Relaxed structures: Cd2HgZnSe4

In Cd2HgZnSe4, one Hg atom in 4 was replaced by Al, Cu or Ag. All runs used one cell of 32 atoms, in which the atoms and the lattice relaxed.

Cd2HgZnSe4 (P1), relaxed in PBE:
32
Lattice="-7.145 -6.447 -0.01 -5.8631 2.1496 -7.3732 8.4292 -2.1508 -7.3542" pbc="T T T"
Se -3.982 -4.298 -13.366
Hg -1.315 -4.301 -12.911
Se -0.698 -2.151 -11.368
Cd -5.189 -4.299 -11
Cd 1.956 -2.15 -10.99
Se -4.412 -6.448 -9.632
Se 2.734 -4.299 -9.622
Se -4.413 -2.149 -9.631
Zn -1.966 -6.448 -9.213
Zn -9.112 -4.297 -9.223
Zn -1.966 -2.149 -9.213
Se -1.39 -4.298 -7.984
Se -8.536 -2.148 -7.993
Se 5.756 -2.15 -7.974
Se -1.39 0 -7.983
Cd 1.233 -4.299 -7.413
Cd -5.913 -2.149 -7.423
Cd 1.233 0 -7.413
Se -5.265 -4.298 -6.002
Se 1.881 -2.149 -5.992
Se -5.266 0.001 -6.002
Hg -2.598 -4.3 -5.547
Hg 4.548 -2.152 -5.538
Hg -2.598 -0.002 -5.547
Se -1.98 -6.449 -4.005
Se -9.127 -4.298 -4.014
Se -1.981 -2.15 -4.005
Cd -6.472 -4.298 -3.637
Cd 0.673 -2.15 -3.627
Se -5.695 -6.447 -2.268
Zn -3.249 -2.148 -1.849
Cd -0.05 0 -0.049

Al substituting for Hg in Cd2HgZnSe4 (P1), 1 in 4, relaxed in PBE:
32
Lattice="-7.1253 -6.4563 0.0089 -5.8242 2.149 -7.3454 8.4172 -2.145 -7.3602" pbc="T T T"
Se -3.919 -4.324 -13.36
Hg -1.225 -4.3 -12.845
Se -0.693 -2.141 -11.266
Cd -5.17 -4.246 -11.04
Cd 1.959 -2.138 -10.948
Se -4.392 -6.393 -9.64
Se 2.711 -4.298 -9.574
Se -4.377 -2.15 -9.596
Zn -9.064 -4.257 -9.242
Zn -1.964 -6.476 -9.149
Zn -1.944 -2.087 -9.11
Se -8.453 -2.184 -7.956
Se 5.752 -2.206 -8.045
Se -1.307 0.087 -7.991
Se -1.503 -4.292 -7.727
Cd -5.813 -6.43 -7.4
Cd 1.204 -4.308 -7.353
Cd -5.833 -2.144 -7.376
Se 1.879 -2.136 -5.998
Se -5.017 -4.295 -5.909
Se -5.247 0.001 -5.95
Hg 4.579 -2.227 -5.589
Hg -2.561 0.067 -5.567
Al -2.599 -4.302 -5.488
Se -2.034 -6.292 -4.162
Se -2.052 -2.32 -4.141
Se -9.066 -4.312 -3.92
Cd 0.632 -2.199 -3.67
Cd -6.418 -4.318 -3.57
Se -5.692 -6.515 -2.277
Zn -3.248 -2.238 -1.864
Cd -0.06 -0.021 -0.064

Cu substituting for Hg in Cd2HgZnSe4 (P1), 1 in 4, spin-polarized, relaxed in PBE:
32
Lattice="-7.1138 -6.3861 -0.0218 -5.8456 2.1249 -7.3311 8.3645 -2.1133 -7.277" pbc="T T T"
Se -3.992 -4.249 -13.277
Hg -1.34 -4.249 -12.802
Se -0.733 -2.103 -11.258
Cd -5.258 -4.225 -10.945
Cd 1.915 -2.119 -10.892
Se -4.419 -6.348 -9.581
Se -4.405 -2.119 -9.569
Se 2.681 -4.256 -9.522
Zn -9.075 -4.251 -9.231
Zn -1.981 -6.318 -9.092
Zn -1.97 -2.158 -9.08
Se -8.486 -2.148 -7.945
Se 5.696 -2.126 -7.917
Se -1.375 0.027 -7.927
Se -1.513 -4.242 -7.729
Cd -5.876 -6.32 -7.349
Cd 1.123 -4.244 -7.349
Cd -5.867 -2.191 -7.349
Se 1.86 -2.114 -5.951
Se -5.24 -0.012 -5.966
Se -5.019 -4.256 -5.929
Cu -2.614 -4.25 -5.491
Hg 4.514 -2.048 -5.45
Hg -2.58 -0.065 -5.478
Se -2.037 -6.184 -4.097
Se -2.04 -2.319 -4.092
Se -9.071 -4.272 -3.983
Cd -6.408 -4.259 -3.681
Cd 0.587 -2.143 -3.626
Se -5.682 -6.405 -2.288
Zn -3.223 -2.158 -1.886
Cd -0.059 -0.007 -0.066

Ag substituting for Hg in Cd2HgZnSe4 (P1), 1 in 4, relaxed in PBE:
32
Lattice="-7.1462 -6.4156 -0.0228 -5.8711 2.1324 -7.4001 8.3836 -2.103 -7.3268" pbc="T T T"
Se -4.034 -4.246 -13.372
Hg -1.372 -4.253 -12.918
Se -0.741 -2.102 -11.388
Cd -5.257 -4.263 -11.005
Cd 1.909 -2.115 -10.992
Se -4.437 -2.122 -9.651
Se -4.448 -6.396 -9.637
Se 2.69 -4.25 -9.612
Zn -9.123 -4.289 -9.259
Zn -1.998 -6.353 -9.203
Zn -1.988 -2.158 -9.22
Se -1.447 -4.251 -7.957
Se -8.551 -2.14 -8.02
Se -1.421 -0.006 -7.987
Se 5.71 -2.093 -7.948
Cd -5.952 -6.376 -7.422
Cd 1.157 -4.25 -7.421
Cd -5.931 -2.176 -7.434
Se -5.213 -4.275 -6.017
Se 1.854 -2.119 -5.988
Se -5.267 -0.011 -6.028
Ag -2.604 -4.261 -5.557
Hg 4.511 -2.048 -5.495
Hg -2.602 -0.06 -5.534
Se -2.016 -6.331 -4.011
Se -9.13 -4.29 -4.047
Se -1.998 -2.192 -4.019
Cd -6.468 -4.273 -3.702
Cd 0.633 -2.117 -3.622
Se -5.702 -6.398 -2.279
Zn -3.241 -2.129 -1.866
Cd -0.054 0 -0.051
